Tetragonal Nb7Cr from first principles

Nb7Cr was modelled from V7Cr (I4/mmm) by replacing V by Nb.

The geometry is from r2SCAN (500 eV cutoff) under symmetry constraints. Values from the hybrid HSE06, PBEsol and the machine-learned potential MACE-MPA-0 follow a separate relaxation.

Computing times, on virtual CPUs of a shared AMD EPYC server
Method | k-points | One run
r2SCAN | 10×10×10 | 87 s on 1 CPU
PBEsol | 10×10×10 | 61 s on 1 CPU
r2SCAN+rVV10 | 10×10×10 | 59 s on 1 CPU
HSE06 | 8×8×8 | 43 s on 12 CPUs
HSE12s | 8×8×8 | 56 s on 12 CPUs
MACE-MPA-0 | n/a | under 1 s on 1 CPU
One run is the wall time to compute the 8-atom cell from scratch, at fixed geometry with those k-points, plus any analysis of its bands, orbitals and charges, which differs between methods.

The properties listed below are for a state with no moment on Cr. HSE06 tends to make a metal's bands too wide and its moments too large, so a GGA is often nearer to measurement. The density of states is a broadened average over interpolated bands, and can be 20% or more from the value at the Fermi level itself.

The crystal is tetragonal, I4/mmm (No. 139), with a = 4.591 Å, c = 13.031 Å. Its sites are Nb 2a (0, 0, 0), 4e (0, 0, 0.2513), 8g (0, 1/2, 0.1204); Cr 2b (0, 0, 1/2).

Property | r2SCAN | HSE06 | PBEsol | MACE-MPA-0
Formation energy (eV/atom) | 0.087 | 0.193 | 0.048 | 0.037
Volume per atom (Å³) | 17.17 | 17.00 | 16.71 | 17.34
Bulk modulus (GPa) | n/a | n/a | 188 | 181
Density of states at E_F (states/eV per atom) | 1.30 | 1.07 | 1.30 | n/a
Shear modulus (GPa) | n/a | n/a | 26 | 18
Debye temperature from elasticity (K) | n/a | n/a | 229 | 191
Highest phonon at Γ (cm⁻¹) | n/a | n/a | 239 | 223

It has no band gap in r2SCAN, and the states at the Fermi level are mainly Nb d. It has none in HSE06 or HSE12s either.

At 0 K, r2SCAN finds almost no stiffness against one strain, though PBEsol finds no imaginary vibration at the zone centre. In r2SCAN it is unstable against its elements.